Relaxed structures: Ni3Fe

Biaxial strain was applied to Ni3Fe in the (001) plane. Positive strain is tensile. Indices refer to the conventional cell of the ordered crystal (Pmmn). On the hexagonal axes of the simpler crystal in which Fe and Ni aren't told apart, (001) is of the type {10-10}. The atoms and the rest of the lattice relaxed, so that the only stress is the imposed one.

Ni3Fe (Pmmn), -1% biaxial strain in the (001) plane, spin-polarized, relaxed in PBEsol:
{"group": "Pmmn", "origin": 2, "cell": {"a": 3.957, "b": 4.889, "c": 4.325}, "sites": [["Fe", "2b", 0.25, 0.75, 0.1645], ["Ni", "2a", 0.25, 0.25, 0.1677], ["Ni", "4e", 0.25, 0.5015, 0.6655]]}

Ni3Fe (Pmmn), -2% biaxial strain in the (001) plane, spin-polarized, relaxed in PBEsol:
{"group": "Pmmn", "origin": 2, "cell": {"a": 3.917, "b": 4.84, "c": 4.364}, "sites": [["Fe", "2b", 0.25, 0.75, 0.1627], ["Ni", "2a", 0.25, 0.25, 0.1655], ["Ni", "4e", 0.25, 0.5015, 0.6638]]}

Ni3Fe (Pmmn), -3% biaxial strain in the (001) plane, spin-polarized, relaxed in PBEsol:
{"group": "Pmmn", "origin": 2, "cell": {"a": 3.877, "b": 4.79, "c": 4.405}, "sites": [["Fe", "2b", 0.25, 0.75, 0.1609], ["Ni", "2a", 0.25, 0.25, 0.1634], ["Ni", "4e", 0.25, 0.5016, 0.6621]]}

Ni3Fe (Pmmn), -3% biaxial strain in the (001) plane, other dimensions held, spin-polarized, relaxed in PBEsol:
{"group": "Pmmn", "origin": 2, "cell": {"a": 3.877, "b": 4.79, "c": 4.288}, "sites": [["Fe", "2b", 0.25, 0.75, 0.1633], ["Ni", "2a", 0.25, 0.25, 0.1659], ["Ni", "4e", 0.25, 0.5014, 0.6643]]}
